Tetragonal VPtGe2 from first principles

VPtGe2 was built from RuPtGe2 (P4/mmm; itself made from CoSi by substitution) by replacing Ru by V.

Our DFT code relaxed the cell in r2SCAN, with our DFT code's soft PAW datasets, plane waves to 500 eV, Gaussian smearing of 0.1 eV. A copy was also relaxed with PBEsol (our DFT code), the machine-learned potential MACE-MPA-0 and MS2 (VASP).

Computing times, on virtual CPUs of a shared Intel Xeon (Granite Rapids) server
Method | k-points | One run
r2SCAN (our DFT code) | 11×11×6 | 42 s on 1 CPU
r2SCAN (VASP) | 11×11×6 | not given
PBEsol (our DFT code) | 11×11×6 | 23 s on 1 CPU
MS2 (VASP) | 11×11×6 | not given
MACE-MPA-0 | n/a | under 1 s on 1 CPU
One run is the wall time to compute the 4-atom cell from scratch, at fixed geometry with those k-points, plus any analysis of its bands, orbitals and charges, which differs between methods.

A machine-learned potential finds that this structure, once disturbed, distorts and gains at least 126 meV per atom. The density of states is a broadened average over interpolated bands, and can be 20% or more from the value at the Fermi level itself. The Fermi velocity is from interpolated bands, which at times puts it 10 to 20% too low.

The crystal is tetragonal (P4/mmm). Its primitive cell in extended XYZ format, in Å:
4
Lattice="3.1352 0 0 0 3.1352 0 0 0 5.9736" pbc="T T T"
Ge 1.568 1.568 1.365
Ge 1.568 1.568 4.609
V 0 0 0
Pt 0 0 2.987

Formation energy (eV/atom): r2SCAN gives −0.017, PBEsol gives −0.139, MACE-MPA-0 gives −0.113, MS2 gives −0.141
Volume per atom (Å³): r2SCAN gives 14.68, PBEsol gives 14.44, MACE-MPA-0 gives 14.89, MS2 gives 14.42
Density of states at E_F (states/eV per atom): r2SCAN gives 0.69, PBEsol gives 0.77, MS2 gives 0.67
Highest phonon at Γ (cm⁻¹): PBEsol gives 247, MACE-MPA-0 gives 207
Mean Fermi velocity (10⁵ m/s): r2SCAN gives 4.1, PBEsol gives 3.8, MS2 gives 4.1

It has no band gap in r2SCAN, and the states at the Fermi level are mainly V d.

At 0 K, PBEsol finds it unstable against strain.